Relaxed structures: RbZn4As3

A uniaxial stress strained RbZn4As3 along [110]. Positive strain is tensile. The atoms and the rest of the lattice relaxed, so that the only stress is the imposed one.

RbZn4As3 (P4/mmm), relaxed in PBEsol+D3(BJ) (VASP):
{"group": "P4/mmm", "cell": {"a": 4.077, "c": 9.889}, "sites": [["As", "1a", 0, 0, 0], ["As", "2h", 0.5, 0.5, 0.3025], ["Rb", "1b", 0, 0, 0.5], ["Zn", "4i", 0, 0.5, 0.1614]]}

RbZn4As3 (P4/mmm), relaxed in TPSS (VASP):
{"group": "P4/mmm", "cell": {"a": 4.134, "c": 10.309}, "sites": [["As", "1a", 0, 0, 0], ["As", "2h", 0.5, 0.5, 0.2958], ["Rb", "1b", 0, 0, 0.5], ["Zn", "4i", 0, 0.5, 0.1598]]}

RbZn4As3 (P4/mmm), relaxed in rev-vdW-DF2 (CP2K):
{"group": "P4/mmm", "cell": {"a": 4.21, "c": 10.334}, "sites": [["As", "1a", 0, 0, 0], ["As", "2h", 0.5, 0.5, 0.2956], ["Rb", "1b", 0, 0, 0.5], ["Zn", "4i", 0, 0.5, 0.1593]]}

RbZn4As3 (P4/mmm), -1.6% uniaxial strain along [110], relaxed in PBEsol (GPAW):
{"group": "Cmmm", "cell": {"a": 5.746, "b": 5.895, "c": 10.243}, "sites": [["As", "2a", 0, 0, 0], ["As", "4l", 0, 0.5, 0.2938], ["Rb", "2d", 0, 0, 0.5], ["Zn", "8m", 0.25, 0.25, 0.1579]]}

RbZn4As3 (P4/mmm), -1.6% uniaxial strain along [110], relaxed in PBEsol+D3(BJ) (VASP):
{"group": "Cmmm", "cell": {"a": 5.674, "b": 5.8, "c": 9.965}, "sites": [["As", "2a", 0, 0, 0], ["As", "4l", 0, 0.5, 0.3023], ["Rb", "2d", 0, 0, 0.5], ["Zn", "8m", 0.25, 0.25, 0.1613]]}

RbZn4As3 (P4/mmm), -1.6% uniaxial strain along [110], relaxed in rev-vdW-DF2 (CP2K):
{"group": "Cmmm", "cell": {"a": 5.857, "b": 6.006, "c": 10.372}, "sites": [["As", "2a", 0, 0, 0], ["As", "4l", 0, 0.5, 0.2956], ["Rb", "2d", 0, 0, 0.5], ["Zn", "8m", 0.25, 0.25, 0.1592]]}

RbZn4As3 (P4/mmm), -0.8% uniaxial strain along [110], relaxed in PBEsol (GPAW):
{"group": "Cmmm", "cell": {"a": 5.793, "b": 5.868, "c": 10.226}, "sites": [["As", "2a", 0, 0, 0], ["As", "4l", 0, 0.5, 0.2937], ["Rb", "2d", 0, 0, 0.5], ["Zn", "8m", 0.25, 0.25, 0.1579]]}

RbZn4As3 (P4/mmm), -0.8% uniaxial strain along [110], relaxed in PBEsol+D3(BJ) (VASP):
{"group": "Cmmm", "cell": {"a": 5.72, "b": 5.792, "c": 9.904}, "sites": [["As", "2a", 0, 0, 0], ["As", "4l", 0, 0.5, 0.3025], ["Rb", "2d", 0, 0, 0.5], ["Zn", "8m", 0.25, 0.25, 0.1613]]}

RbZn4As3 (P4/mmm), -0.8% uniaxial strain along [110], relaxed in rev-vdW-DF2 (CP2K):
{"group": "Cmmm", "cell": {"a": 5.905, "b": 5.98, "c": 10.352}, "sites": [["As", "2a", 0, 0, 0], ["As", "4l", 0, 0.5, 0.2956], ["Rb", "2d", 0, 0, 0.5], ["Zn", "8m", 0.25, 0.25, 0.1593]]}

RbZn4As3 (P4/mmm), +0.8% uniaxial strain along [110], relaxed in PBEsol (GPAW):
{"group": "Cmmm", "cell": {"a": 5.812, "b": 5.886, "c": 10.2}, "sites": [["As", "2a", 0, 0, 0], ["As", "4l", 0, 0.5, 0.2934], ["Rb", "2d", 0, 0, 0.5], ["Zn", "8m", 0.25, 0.25, 0.1579]]}

RbZn4As3 (P4/mmm), +0.8% uniaxial strain along [110], relaxed in rev-vdW-DF2 (CP2K):
{"group": "Cmmm", "cell": {"a": 5.929, "b": 6.0, "c": 10.316}, "sites": [["As", "2a", 0, 0, 0], ["As", "4l", 0, 0.5, 0.2955], ["Rb", "2d", 0, 0, 0.5], ["Zn", "8m", 0.25, 0.25, 0.1593]]}

RbZn4As3 (P4/mmm), +1.6% uniaxial strain along [110], relaxed in PBEsol (GPAW):
{"group": "Cmmm", "cell": {"a": 5.787, "b": 5.933, "c": 10.187}, "sites": [["As", "2a", 0, 0, 0], ["As", "4l", 0, 0.5, 0.2932], ["Rb", "2d", 0, 0, 0.5], ["Zn", "8m", 0.25, 0.25, 0.1578]]}

RbZn4As3 (P4/mmm), +1.6% uniaxial strain along [110], relaxed in PBEsol+D3(BJ) (VASP):
{"group": "Cmmm", "cell": {"a": 5.72, "b": 5.859, "c": 9.858}, "sites": [["As", "2a", 0, 0, 0], ["As", "4l", 0, 0.5, 0.3021], ["Rb", "2d", 0, 0, 0.5], ["Zn", "8m", 0.25, 0.25, 0.1612]]}

RbZn4As3 (P4/mmm), +1.6% uniaxial strain along [110], relaxed in TPSS (VASP):
{"group": "Cmmm", "cell": {"a": 5.803, "b": 5.938, "c": 10.279}, "sites": [["As", "2a", 0, 0, 0], ["As", "4l", 0, 0.5, 0.2951], ["Rb", "2d", 0, 0, 0.5], ["Zn", "8m", 0.25, 0.25, 0.1594]]}

RbZn4As3 (P4/mmm), +1.6% uniaxial strain along [110], relaxed in rev-vdW-DF2 (CP2K):
{"group": "Cmmm", "cell": {"a": 5.906, "b": 6.047, "c": 10.298}, "sites": [["As", "2a", 0, 0, 0], ["As", "4l", 0, 0.5, 0.2953], ["Rb", "2d", 0, 0, 0.5], ["Zn", "8m", 0.25, 0.25, 0.1592]]}

RbZn4As3 (P4/mmm), +1.6% uniaxial strain along [110], other dimensions held, relaxed in PBEsol (GPAW):
{"group": "Cmmm", "cell": {"a": 5.84, "b": 5.933, "c": 10.213}, "sites": [["As", "2a", 0, 0, 0], ["As", "4l", 0, 0.5, 0.2916], ["Rb", "2d", 0, 0, 0.5], ["Zn", "8m", 0.25, 0.25, 0.1572]]}

RbZn4As3 (P4/mmm), +1.6% uniaxial strain along [110], other dimensions held, relaxed in PBEsol+D3(BJ) (VASP):
{"group": "Cmmm", "cell": {"a": 5.766, "b": 5.859, "c": 9.889}, "sites": [["As", "2a", 0, 0, 0], ["As", "4l", 0, 0.5, 0.3006], ["Rb", "2d", 0, 0, 0.5], ["Zn", "8m", 0.25, 0.25, 0.1606]]}

RbZn4As3 (P4/mmm), +1.6% uniaxial strain along [110], other dimensions held, relaxed in rev-vdW-DF2 (CP2K):
{"group": "Cmmm", "cell": {"a": 5.952, "b": 6.047, "c": 10.333}, "sites": [["As", "2a", 0, 0, 0], ["As", "4l", 0, 0.5, 0.2939], ["Rb", "2d", 0, 0, 0.5], ["Zn", "8m", 0.25, 0.25, 0.1587]]}
